Relaxed structures: Mn3SeTe2

One point defect at a time was put into Mn3SeTe2: Te-on-Mn antisite (next to 6 Te); Mn vacancy (next to 3 Se and 3 Te). The perfect cell has 24 atoms. Its lattice was held, and the atoms relaxed.

Mn3SeTe2 (P-3m1), spin-polarized, relaxed in PBEsol (Quantum ESPRESSO):
{"group": "P-3m1", "cell": {"a": 3.875, "c": 9.514}, "sites": [["Mn", "1a", 0, 0, 0], ["Mn", "2d", "1/3", "2/3", 0.6443], ["Se", "1b", 0, 0, 0.5], ["Te", "2d", "1/3", "2/3", 0.1728]]}

A neutral Te-on-Mn antisite (next to 6 Te) in Mn3SeTe2 (P-3m1), 24-atom cell, spin-polarized, relaxed in PBEsol (Quantum ESPRESSO):
{"group": "P-3m1", "cell": {"a": 7.749, "c": 9.514}, "sites": [["Mn", "2d", "1/3", "2/3", 0.38], ["Mn", "3e", 0, 0.5, 0], ["Mn", "6i", 0.1673, 0.3346, 0.643], ["Se", "1b", 0, 0, 0.5], ["Se", "3f", 0, 0.5, 0.5], ["Te", "1a", 0, 0, 0], ["Te", "2d", "1/3", "2/3", 0.8286], ["Te", "6i", 0.1808, 0.3615, 0.1923]]}

A neutral Mn vacancy (next to 3 Se and 3 Te) in Mn3SeTe2 (P-3m1), 24-atom cell, spin-polarized, relaxed in PBEsol (Quantum ESPRESSO):
{"group": "P3m1", "cell": {"a": 7.749, "c": 9.514}, "sites": [["Mn", "1b", "1/3", "2/3", 0.6449], ["Mn", "1c", "2/3", "1/3", 0.007], ["Mn", "3d", 0.0023, 0.5012, 0.3556], ["Mn", "3d", 0.1653, 0.3305, 0.001], ["Mn", "3d", 0.3312, 0.1656, 0.6403], ["Se", "1c", "2/3", "1/3", 0.4987], ["Se", "3d", 0.1701, 0.3402, 0.502], ["Te", "1a", 0, 0, 0.8258], ["Te", "1b", "1/3", "2/3", 0.17], ["Te", "3d", 0.3345, 0.1673, 0.172], ["Te", "3d", 0.5012, 0.0024, 0.8285]]}
